Relaxed structures: ScSi

In ScSi, a fraction x of the Si atoms was replaced by Ge. Every composition used one cell of 8 atoms with 4 of these sites, and the atoms and the lattice relaxed.

ScSi (P21/m), relaxed in r2SCAN (VASP):
{"group": "P2_1/m", "cell": {"a": 3.997, "b": 3.667, "c": 5.338, "beta": 111.98}, "sites": [["Sc", "2e", 0.1391, 0.75, 0.2783], ["Si", "2e", 0.4192, 0.75, 0.8388]]}

ScSi (P21/m), relaxed in PBEsol (VASP):
{"group": "P2_1/m", "cell": {"a": 3.949, "b": 3.643, "c": 5.295, "beta": 111.89}, "sites": [["Sc", "2e", 0.139, 0.75, 0.2781], ["Si", "2e", 0.4184, 0.75, 0.8372]]}

Sc4Si3Ge (Cm), relaxed in PBEsol (VASP):
{"group": "Cm", "cell": {"a": 7.916, "b": 7.329, "c": 5.315, "beta": 111.86}, "sites": [["Ge", "2a", 0.1675, 0.5, 0.1704], ["Sc", "2a", 0.3057, 0.5, 0.7266], ["Sc", "2a", 0.306, 0, 0.7201], ["Sc", "4b", 0.4444, 0.2498, 0.2777], ["Si", "2a", 0.1658, 0, 0.1621], ["Si", "4b", 0.0831, 0.2467, 0.8327]]}

Sc2SiGe (Pm), relaxed in r2SCAN (VASP):
{"group": "Pm", "cell": {"a": 4.012, "b": 3.712, "c": 5.382, "beta": 111.87}, "sites": [["Ge", "1b", 0.4154, 0.5, 0.8312], ["Sc", "1a", 0.8613, 0, 0.7224], ["Sc", "1b", 0.1376, 0.5, 0.2754], ["Si", "1a", 0.5857, 0, 0.1711]]}

Sc2SiGe (Pm), relaxed in PBEsol (VASP):
{"group": "Pm", "cell": {"a": 3.967, "b": 3.685, "c": 5.337, "beta": 111.81}, "sites": [["Ge", "1b", 0.4149, 0.5, 0.8302], ["Sc", "1a", 0.8614, 0, 0.7226], ["Sc", "1b", 0.1375, 0.5, 0.2752], ["Si", "1a", 0.5862, 0, 0.172]]}

Sc4SiGe3 (Cm), relaxed in PBEsol (VASP):
{"group": "Cm", "cell": {"a": 7.95, "b": 7.419, "c": 5.359, "beta": 111.76}, "sites": [["Ge", "2a", 0.1698, 0.5, 0.1801], ["Ge", "4b", 0.0813, 0.2466, 0.8255], ["Sc", "2a", 0.3057, 0.5, 0.7287], ["Sc", "2a", 0.3068, 0, 0.7209], ["Sc", "4b", 0.4435, 0.2498, 0.2741], ["Si", "2a", 0.168, 0, 0.1711]]}

ScGe (P21/m), relaxed in r2SCAN (VASP):
{"group": "P2_1/m", "cell": {"a": 4.02, "b": 3.767, "c": 5.431, "beta": 111.71}, "sites": [["Ge", "2e", 0.4101, 0.75, 0.8206], ["Sc", "2e", 0.1364, 0.75, 0.273]]}

ScGe (P21/m), relaxed in PBEsol (VASP):
{"group": "P2_1/m", "cell": {"a": 3.982, "b": 3.734, "c": 5.382, "beta": 111.69}, "sites": [["Ge", "2e", 0.4104, 0.75, 0.8206], ["Sc", "2e", 0.1362, 0.75, 0.273]]}
